Relaxed structures: PbSe

In PbSe, one Pb atom in 16 was replaced by Mo or Te. All runs used one cell of 32 atoms, in which the atoms and the lattice relaxed.

Mo substituting for Pb in PbSe (Fm-3m), 1 in 16, spin-polarized, relaxed in r2SCAN (our DFT code):
{"group": "R3m", "cell": {"a": 17.382, "c": 10.663}, "sites": [["Mo", "3a", 0, 0, 0.9995], ["Pb", "9b", 0.0834, 0.1669, 0.6647], ["Pb", "9b", 0.165, 0.0825, 0.3285], ["Pb", "9b", 0.1737, 0.3474, 0.3513], ["Pb", "18c", 0.0016, 0.2499, 0.0017], ["Se", "3a", 0, 0, 0.498], ["Se", "9b", 0.0721, 0.1443, 0.141], ["Se", "9b", 0.1516, 0.0758, 0.8449], ["Se", "9b", 0.1667, 0.3334, 0.8318], ["Se", "18c", 0.0009, 0.2506, 0.4978]]}

Mo substituting for Pb in PbSe (Fm-3m), 1 in 16, spin-polarized, relaxed in PBEsol (our DFT code):
{"group": "R3m", "cell": {"a": 17.15, "c": 10.53}, "sites": [["Mo", "3a", 0, 0, 0.9979], ["Pb", "9b", 0.0835, 0.167, 0.6649], ["Pb", "9b", 0.1649, 0.0824, 0.3286], ["Pb", "9b", 0.1742, 0.3485, 0.3497], ["Pb", "18c", 0.0014, 0.2498, 0.0015], ["Se", "3a", 0, 0, 0.4982], ["Se", "9b", 0.0717, 0.1434, 0.1402], ["Se", "9b", 0.1497, 0.0749, 0.8473], ["Se", "9b", 0.1667, 0.3335, 0.8313], ["Se", "18c", 0.0004, 0.2503, 0.4981]]}

Mo substituting for Pb in PbSe (Fm-3m), 1 in 16, spin-polarized, relaxed in rev-vdW-DF2 (VASP):
{"group": "R3m", "cell": {"a": 17.323, "c": 10.621}, "sites": [["Mo", "3a", 0, 0, 0.9994], ["Pb", "9b", 0.0834, 0.1668, 0.665], ["Pb", "9b", 0.1652, 0.0826, 0.3289], ["Pb", "9b", 0.1735, 0.3469, 0.3485], ["Pb", "18c", 0.0013, 0.2496, 0.0011], ["Se", "3a", 0, 0, 0.4983], ["Se", "9b", 0, 0.5, 0.4982], ["Se", "9b", 0.0722, 0.1444, 0.1414], ["Se", "9b", 0.1503, 0.0751, 0.8466], ["Se", "18c", 0.0833, 0.4166, 0.1651]]}

Mo substituting for Pb in PbSe (Fm-3m), 1 in 16, spin-polarized, relaxed in r2SCAN+rVV10 (our DFT code):
{"group": "R3m", "cell": {"a": 17.273, "c": 10.59}, "sites": [["Mo", "3a", 0, 0, 0.9993], ["Pb", "9b", 0.0834, 0.1667, 0.6649], ["Pb", "9b", 0.1652, 0.0826, 0.3289], ["Pb", "9b", 0.1729, 0.3457, 0.3479], ["Pb", "18c", 0.0014, 0.2497, 0.0012], ["Se", "3a", 0, 0, 0.4985], ["Se", "9b", 0.0728, 0.1455, 0.1427], ["Se", "9b", 0.1515, 0.0757, 0.8456], ["Se", "9b", 0.1667, 0.3334, 0.8319], ["Se", "18c", 0.0003, 0.2502, 0.4983]]}

Te substituting for Pb in PbSe (Fm-3m), 1 in 16, spin-polarized, relaxed in r2SCAN (our DFT code):
{"group": "Im-3m", "cell": {"a": 12.341}, "sites": [["Pb", "6b", 0, 0, 0.5], ["Pb", "24h", 0, 0.2503, 0.2503], ["Se", "8c", 0.25, 0.25, 0.25], ["Se", "12d", 0, 0.25, 0.5], ["Se", "12e", 0, 0, 0.2505], ["Te", "2a", 0, 0, 0]]}

Te substituting for Pb in PbSe (Fm-3m), 1 in 16, spin-polarized, relaxed in PBEsol (our DFT code) (doubtful):
{"group": "Im-3m", "cell": {"a": 12.184}, "sites": [["Pb", "6b", 0, 0, 0.5], ["Pb", "24h", 0, 0.2503, 0.2503], ["Se", "8c", 0.25, 0.25, 0.25], ["Se", "12d", 0, 0.25, 0.5], ["Se", "12e", 0, 0, 0.2481], ["Te", "2a", 0, 0, 0]]}

Te substituting for Pb in PbSe (Fm-3m), 1 in 16, spin-polarized, relaxed in rev-vdW-DF2 (VASP) (doubtful):
{"group": "Im-3m", "cell": {"a": 12.303}, "sites": [["Pb", "6b", 0, 0, 0.5], ["Pb", "24h", 0, 0.2503, 0.2503], ["Se", "8c", 0.25, 0.25, 0.25], ["Se", "12d", 0, 0.25, 0.5], ["Se", "12e", 0, 0, 0.2492], ["Te", "2a", 0, 0, 0]]}

Te substituting for Pb in PbSe (Fm-3m), 1 in 16, spin-polarized, relaxed in r2SCAN+rVV10 (our DFT code):
{"group": "Im-3m", "cell": {"a": 12.266}, "sites": [["Pb", "6b", 0, 0, 0.5], ["Pb", "24h", 0, 0.2503, 0.2503], ["Se", "8c", 0.25, 0.25, 0.25], ["Se", "12d", 0, 0.25, 0.5], ["Se", "12e", 0, 0, 0.2505], ["Te", "2a", 0, 0, 0]]}
